Tetragonal Ta2Mo2GeSi from first principles

Ta2Mo2GeSi was derived from Ta2V2GeSi (P4mm) by replacing V by Mo.

r2SCAN: meta-GGA DFT (our DFT code), gave the structure
HSE06: hybrid DFT (our DFT code), relaxed for itself

Computing times, on virtual CPUs of a shared AMD EPYC server
Method | k-points | One run
r2SCAN (our DFT code) | 11×11×6 | 54 s on 1 CPU
LAK (VASP) | 11×11×6 | not given
r2SCAN-L (VASP) | 11×11×6 | not given
HSEsol (our DFT code) | 9×9×5 | 57 s on 4 CPUs
HSE06 (our DFT code) | 9×9×5 | 58 s on 4 CPUs
One run is the wall time to compute the 6-atom cell from scratch, at fixed geometry with those k-points, plus any analysis of its bands, orbitals and charges, which differs between methods.

A machine-learned potential finds that this structure, once disturbed, distorts and gains at least 15 meV per atom. The plasma energy is the unscreened one, from the bands' slopes on the Fermi surface, which was sampled on a fine grid of its own, and not on the k-mesh. It is not the plasmon's energy, which is shifted by transitions between bands. Among metals that have been measured, Drude fits to optical data mostly come within 10% of such values for simple and noble metals. They are up to about 40% lower for transition metals and their compounds, and lower still for strongly correlated ones. The mean over directions is a root mean square, and can be far from the value in any one direction: here the values in the basal plane and along c differ by a factor of up to 1.9. Spin-orbit coupling can matter with Ta: in tests on metals with 5d elements, it lowered the plasma energy by 5% typically and 17% at most. The product ρλ of resistivity and mean free path follows from the Fermi surface alone, which was sampled on a fine grid of its own, and not on the k-mesh. It assumes one mean free path λ for all electrons, and gives neither ρ nor λ by itself. The smaller it is, the less resistivity a thin film's or wire's surfaces add. As a guide to real films it is rough: among metals that have been measured, fits to resistivity against thickness match it for some, and are larger for most, at times tenfold. The mean over directions is a harmonic one, and can be far from the value in any one direction: here the values in the basal plane and along c differ by a factor of up to 2.6. Spin-orbit coupling can matter with Ta: in tests on W and Pt, it raised ρλ by 10 to 25%. HSE06 tends to make a metal's bands too wide and its moments too large, so a GGA is often nearer to measurement.

The crystal is tetragonal (P4mm). Its primitive cell in extended XYZ format, in Å:
6
Lattice="3.6926 0 0 0 3.6926 0 0 0 6.9926" pbc="T T T"
Si 1.846 1.846 6.412
Mo 1.846 0 4.522
Mo 0 1.846 4.522
Ge 0 0 2.557
Ta 0 0 6.925
Ta 1.846 1.846 2.022

At 0 K, PBEsol in our DFT code finds it unstable against strain, though HSE06 finds no imaginary vibration at the zone centre.

Method | Formation energy (eV/atom) | Volume per atom (Å³) | Drude plasma energy (mean over directions), in eV | Resistivity times mean free path, ρλ (mean over directions), in 10⁻¹⁶ Ω m²
r2SCAN | −0.260 | 15.89 | 4.48 | 11.4
HSE06 | −0.306 | 15.77 | n/a | n/a

It has no band gap in r2SCAN, and the states at the Fermi level are mainly Ta d and Mo d. It has none in HSEsol or HSE06 either. The machine-learned potential SevenNet-0 disagrees on the formation energy, giving −0.457 eV/atom.